Tetragonal Y8Cu5AuZn2 from first principles

This crystal was derived from Y4Au3Zn (P4/mmm) by replacing 83.3% of the Au by Cu in an ordered pattern.

Method
The geometry is from r2SCAN (our DFT code, 500 eV cutoff) under symmetry constraints. Single-point runs followed with the hybrid HSE06 (our DFT code). Values from PBEsol (our DFT code) and the machine-learned potential MACE-MPA-0 follow a separate relaxation.

Computing times, on virtual CPUs of a shared AMD EPYC server
Method | k-points | One run
r2SCAN (our DFT code) | 7×7×7 | 80 s on 2 CPUs
r2SCAN (VASP) | 7×7×7 | not given
PBEsol (our DFT code) | 7×7×7 | 1.9 min on 1 CPU
HISS (our DFT code) | 7×7×7 | 61 s on 16 CPUs
HSE06 (our DFT code) | 7×7×7 | 55 s on 16 CPUs
MACE-MPA-0 | n/a | under 1 s on 1 CPU
One run is the wall time to compute the 16-atom cell from scratch, at fixed geometry with those k-points, plus any analysis of its bands, orbitals and charges, which differs between methods.

HSE06 tends to make a metal's bands too wide and its moments too large, so a GGA is often nearer to measurement. The density of states is a broadened average over interpolated bands, and can be 20% or more from the value at the Fermi level itself.

Properties
Property | r2SCAN | HSE06 | PBEsol | MACE-MPA-0
Formation energy (eV/atom) | −0.368 | n/a | −0.337 | −0.351
Volume per atom (Å³) | 21.53 | n/a | 20.83 | 22.04
Bulk modulus (GPa) | n/a | n/a | 78 | 68
Density of states within 0.4 eV of E_F (states/eV per atom) | 0.65 | 0.55 | 0.74 | n/a
Shear modulus (GPa) | n/a | n/a | 38 | 34
Debye temperature from elasticity (K) | n/a | n/a | 286 | 275

It has no band gap in r2SCAN. It has none in HISS or HSE06 either.

Stability
At 0 K, PBEsol finds no imaginary vibration at the zone centre.

Structure
{"space_group": "I4/mmm (No. 139)", "abc_angstrom": [4.958, 4.958, 28.036], "angles": [90, 90, 90], "sites": [["Zn", "4e", 0, 0, 0.2501], ["Y", "8g", 0, 0.5, 0.0633], ["Y", "8g", 0, 0.5, 0.1854], ["Cu", "2a", 0, 0, 0], ["Au", "2b", 0, 0, 0.5], ["Cu", "4e", 0, 0, 0.1243], ["Cu", "4e", 0, 0, 0.3735]]}